HgSnSTe (P4/mmm)

HgSnSTe was built from PbSnSTe (P4/mmm; itself made from PbSnSeTe by substitution) by replacing Pb by Hg.

We optimised the atoms and lattice with plane-wave PBE in GPAW, keeping the symmetry. For comparison we relaxed it with the machine-learned potential SevenNet-l3i5, r2SCAN (our DFT code) and LDA (our DFT code).

Computing times, on virtual CPUs of a shared Intel Xeon (Granite Rapids) server
Method | k-points | One run
PBE (GPAW) | 8×8×6 | not given
LDA (our DFT code) | 8×8×6 | 14 s on 1 CPU
r2SCAN (our DFT code) | 8×8×6 | 59 s on 1 CPU
HSE06 (VASP) | 5×5×3 | not given
SevenNet-l3i5 | n/a | under 1 s on 1 CPU
One run is the wall time to compute the 4-atom cell from scratch, at fixed geometry with those k-points, plus any analysis of its bands, orbitals and charges, which differs between methods.

A machine-learned potential finds that this structure, once disturbed, distorts and gains at least 58 meV per atom. The density of states is a broadened average over interpolated bands, and can be 20% or more from the value at the Fermi level itself. The formation energy's elemental references include the S8 molecule. The Fermi velocity is from interpolated bands, which at times puts it 10 to 20% too low.

Formation energy (eV/atom): PBE gives −0.177, SevenNet-l3i5 gives −0.182, r2SCAN gives −0.194, LDA gives −0.248
Volume per atom (Å³): PBE gives 27.25, SevenNet-l3i5 gives 27.36, r2SCAN gives 26.64, LDA gives 24.96
Bulk modulus (GPa): SevenNet-l3i5 gives 49
Density of states at E_F (states/eV per atom): PBE gives 0.39, r2SCAN gives 0.37, LDA gives 0.38
Mean Fermi velocity (10⁵ m/s): PBE gives 6.5, r2SCAN gives 7.0, LDA gives 7.0

It has no band gap in PBE.

At 0 K, SevenNet-l3i5 finds it unstable, with imaginary vibration at the zone centre (down to 134i cm⁻¹).

The crystal is tetragonal (P4/mmm). Its primitive cell in POSCAR format:
HgSnSTe
1.0
4.1449 0 0
0 4.1449 0
0 0 6.344
S Sn Te Hg
1 1 1 1
Direct
0 0 0.5
0.5 0.5 0.5
0.5 0.5 0
0 0 0